Relaxed structures: BaSi6

One point defect at a time was put into BaSi6: Si vacancy (site 2 of 3); Si interstitial; B interstitial. The perfect cell has 28 atoms. Its lattice was held, and the atoms relaxed.

A neutral Si vacancy (site 2 of 3) in BaSi6 (Cmcm), 28-atom cell, relaxed in r2SCAN:
27
Lattice="-2.2422 5.2006 0 6.7267 5.2006 0 -4.4845 0 -12.0347" pbc="T T T"
Si -2.248 2.566 -11.573
Si 0.006 7.761 -11.549
Si 0.014 5.443 -10.872
Si -4.498 5.456 -10.853
Si -2.234 4.583 -10.268
Si -0.006 9.797 -10.243
Ba -2.237 7.546 -9.006
Ba 2.248 7.585 -8.922
Si -2.227 4.575 -7.814
Si 2.228 4.613 -7.788
Si 0.001 5.557 -7.16
Si -4.482 5.501 -7.132
Si -2.204 2.61 -6.434
Si -0.01 7.856 -6.413
Si 0.008 2.654 -5.58
Si 0.059 4.97 -4.852
Si 2.174 9.952 -4.88
Si -2.26 5.83 -4.274
Si 2.263 5.84 -4.196
Ba -2.355 2.839 -3.149
Ba 2.33 2.811 -3.103
Si -0.009 0.628 -1.812
Si 2.237 5.739 -1.788
Si -0.019 4.944 -1.137
Si 4.498 4.91 -1.149
Si -0.017 2.629 -0.492
Si 2.257 7.781 -0.475

A neutral Si vacancy (site 2 of 3) in BaSi6 (Cmcm), 28-atom cell, relaxed in PBEsol (doubtful: it relaxed to a cell whose proportions differ from the given one's by over 8%):
27
Lattice="-2.2353 5.1451 0 6.7059 5.1451 0 -4.4706 0 -11.8356" pbc="T T T"
Si -2.237 2.539 -11.386
Si 0.001 7.687 -11.367
Si 0.006 5.388 -10.664
Si -4.477 5.395 -10.642
Si -2.226 4.556 -10.1
Si -0.008 9.714 -10.083
Ba -2.231 7.501 -8.844
Ba 2.238 7.532 -8.79
Si -2.222 4.573 -7.659
Si 2.223 4.59 -7.645
Si -2.243 0.341 -7.056
Si 0.008 5.508 -7.053
Si -2.263 2.628 -6.262
Si 0.052 7.797 -6.248
Si 0.005 2.609 -5.5
Si 2.155 9.689 -4.869
Si 0.059 4.912 -4.737
Si -2.261 5.706 -4.246
Si 2.284 5.785 -4.215
Ba -2.309 2.779 -3.044
Ba 2.287 2.764 -3.018
Si -0.012 0.593 -1.781
Si 2.236 5.675 -1.786
Si 4.478 4.864 -1.151
Si -0.013 4.898 -1.144
Si -0.012 2.593 -0.467
Si 2.245 7.692 -0.464

A neutral Si interstitial in BaSi6 (Cmcm), 28-atom cell, relaxed in r2SCAN:
29
Lattice="-2.2422 5.2006 0 6.7267 5.2006 0 -4.4845 0 -12.0347" pbc="T T T"
Si -0.008 7.776 -11.663
Si -2.196 2.564 -11.553
Si -0.027 5.46 -11.037
Si -4.45 5.477 -10.755
Si -0.084 9.82 -10.434
Si -2.171 4.575 -10.269
Ba -2.177 7.544 -9.061
Ba 2.183 7.597 -9.059
Si 2.162 4.62 -7.979
Si -2.191 4.567 -7.815
Si -4.529 5.511 -7.609
Si 0.002 5.504 -7.292
Si -2.198 2.512 -6.55
Si 0.094 7.948 -6.481
Si 0.053 2.567 -5.637
Si 3.3 4.937 -5.607
Si 2.378 7.895 -5.529
Si -0.09 4.913 -4.999
Si -2.091 5.827 -4.176
Si 1.821 6.025 -4.175
Si 2.646 9.812 -3.989
Ba -2.026 2.676 -2.99
Ba 2.156 2.996 -2.986
Si 2.182 5.863 -1.768
Si -2.099 5.772 -1.71
Si 4.521 4.908 -1.421
Si 0.06 4.936 -1.046
Si 2.237 7.877 -0.526
Si 0.061 2.6 -0.414

A neutral Si interstitial in BaSi6 (Cmcm), 28-atom cell, relaxed in PBEsol (doubtful: it relaxed to a cell whose proportions differ from the given one's by over 8%):
29
Lattice="-2.2353 5.1451 0 6.7059 5.1451 0 -4.4706 0 -11.8356" pbc="T T T"
Si 0.002 7.69 -11.488
Si -2.196 2.534 -11.366
Si -0.025 5.401 -10.804
Si -4.428 5.432 -10.492
Si -0.051 9.743 -10.315
Si -2.171 4.539 -10.091
Ba -2.152 7.502 -8.93
Ba 2.174 7.512 -8.921
Si 2.171 4.566 -7.867
Si -2.188 4.531 -7.653
Si -4.475 5.455 -7.638
Si 0.019 5.447 -7.184
Si -2.197 2.446 -6.438
Si 0.091 7.834 -6.377
Si 0.054 2.511 -5.572
Si 3.269 4.979 -5.583
Si 2.349 7.804 -5.434
Si -0.074 4.833 -4.888
Si -2.095 5.739 -4.117
Si 1.821 5.943 -4.042
Si 2.581 9.74 -3.922
Ba -2.027 2.653 -2.962
Ba 2.136 2.941 -2.931
Si -2.107 5.684 -1.664
Si 2.198 5.775 -1.669
Si 4.5 4.868 -1.389
Si 0.058 4.889 -1.017
Si 2.229 7.802 -0.487
Si 0.054 2.565 -0.402

A neutral B interstitial in BaSi6 (Cmcm), 28-atom cell, relaxed in r2SCAN:
{"group": "Cm", "cell": {"a": 8.969, "b": 24.069, "c": 5.663, "beta": 113.32}, "sites": [["B", "2a", 0.4641, 0, 0.985], ["Ba", "2a", 0.2258, 0, 0.4576], ["Ba", "2a", 0.2492, 0.5, 0.4565], ["Ba", "4b", 0.0118, 0.2504, 0.5619], ["Si", "4b", 0.0875, 0.052, 0.8956], ["Si", "4b", 0.1106, 0.4514, 0.8663], ["Si", "4b", 0.1545, 0.3016, 0.1313], ["Si", "4b", 0.155, 0.1983, 0.1282], ["Si", "4b", 0.2482, 0.3562, 0.5187], ["Si", "4b", 0.2502, 0.1443, 0.5192], ["Si", "4b", 0.362, 0.325, 0.9656], ["Si", "4b", 0.3675, 0.1699, 0.9677], ["Si", "4b", 0.3775, 0.0707, 0.0726], ["Si", "4b", 0.3907, 0.4207, 0.0708], ["Si", "4b", 0.4945, 0.1062, 0.5021], ["Si", "4b", 0.4994, 0.3917, 0.5162]]}

A neutral B interstitial in BaSi6 (Cmcm), 28-atom cell, relaxed in PBEsol (doubtful: it relaxed to a cell whose proportions differ from the given one's by over 8%):
{"group": "Cm", "cell": {"a": 8.941, "b": 23.671, "c": 5.61, "beta": 113.48}, "sites": [["B", "2a", 0.4645, 0, 0.9875], ["Ba", "2a", 0.227, 0, 0.4579], ["Ba", "2a", 0.2488, 0.5, 0.461], ["Ba", "4b", 0.011, 0.2504, 0.5591], ["Si", "4b", 0.089, 0.0521, 0.8966], ["Si", "4b", 0.1092, 0.4498, 0.8718], ["Si", "4b", 0.1546, 0.1982, 0.1258], ["Si", "4b", 0.1546, 0.3019, 0.1293], ["Si", "4b", 0.2485, 0.3565, 0.5195], ["Si", "4b", 0.2494, 0.1443, 0.5184], ["Si", "4b", 0.3629, 0.3239, 0.9663], ["Si", "4b", 0.367, 0.1724, 0.9668], ["Si", "4b", 0.378, 0.0718, 0.07], ["Si", "4b", 0.3913, 0.422, 0.0708], ["Si", "4b", 0.4941, 0.1073, 0.5024], ["Si", "4b", 0.4993, 0.3913, 0.516]]}

A neutral B interstitial in BaSi6 (Cmcm), 28-atom cell, relaxed in r2SCAN+SOC:
{"group": "Cm", "cell": {"a": 8.964, "b": 24.072, "c": 5.663, "beta": 113.31}, "sites": [["B", "2a", 0.4641, 0, 0.9851], ["Ba", "2a", 0.2258, 0, 0.4576], ["Ba", "2a", 0.2491, 0.5, 0.4565], ["Ba", "4b", 0.0119, 0.2504, 0.562], ["Si", "4b", 0.0874, 0.052, 0.8956], ["Si", "4b", 0.1106, 0.4513, 0.8663], ["Si", "4b", 0.1546, 0.3016, 0.1312], ["Si", "4b", 0.1551, 0.1983, 0.1284], ["Si", "4b", 0.2481, 0.3562, 0.5184], ["Si", "4b", 0.2502, 0.1444, 0.5192], ["Si", "4b", 0.3621, 0.3251, 0.9653], ["Si", "4b", 0.3675, 0.1698, 0.9678], ["Si", "4b", 0.3774, 0.0707, 0.0726], ["Si", "4b", 0.3907, 0.4207, 0.071], ["Si", "4b", 0.4945, 0.1061, 0.5021], ["Si", "4b", 0.4995, 0.3917, 0.5164]]}
